Computed properties of VNi3GeSi3 (Pm)

VNi3GeSi3 was modelled from CoNi3GeSi3 (Pm; itself made from NiSi by substitution) by replacing Co by V.

We optimised the atoms and lattice with plane-wave PBE in Quantum ESPRESSO, keeping the symmetry. For comparison we relaxed it with the machine-learned potential PET-OMat-S and LDA (VASP).

Computing times, on virtual CPUs of a shared server
Method | k-points | One run
PBE (Quantum ESPRESSO) | 7×12×7 | 3.1 min on 8 CPUs
LDA (VASP) | 7×12×7 | not given
LAK (VASP) | 7×12×7 | not given
PET-OMat-S | n/a | under 1 s on 1 CPU
One run is the wall time to compute the 8-atom cell from scratch, at fixed geometry with those k-points, plus any analysis of its bands, orbitals and charges, which differs between methods.

The density of states is a broadened average over interpolated bands, and can be 20% or more from the value at the Fermi level itself. The properties listed below are for a state with no moment on Ni.

Property | PBE | PET-OMat-S | LDA
Formation energy (eV/atom) | −0.327 | −0.323 | −0.414
Volume per atom (Å³) | 12.93 | 12.96 | 12.23
Bulk modulus (GPa) | n/a | 139 | n/a
Density of states at E_F (states/eV per atom) | 0.51 | n/a | 0.47

It has no band gap in PBE, and the states at the Fermi level are mainly V d and Ni d.

At 0 K, PET-OMat-S finds no imaginary vibration in a supercell of 16 atoms.

The crystal is monoclinic (Pm). Its primitive cell in fractional coordinates:
a, b, c = 5.669, 2.929, 6.231 Å; α, β, γ = 90°, 89.5°, 90°
Si 0.1954 0 0.4492
Si 0.3161 0.5 0.9355
Si 0.6778 0 0.046
V 0.9941 0.5 0.1888
Ni 0.4944 0 0.6971
Ni 0.4941 0.5 0.3001
Ni 0.0135 0 0.8189
Ge 0.8145 0.5 0.5644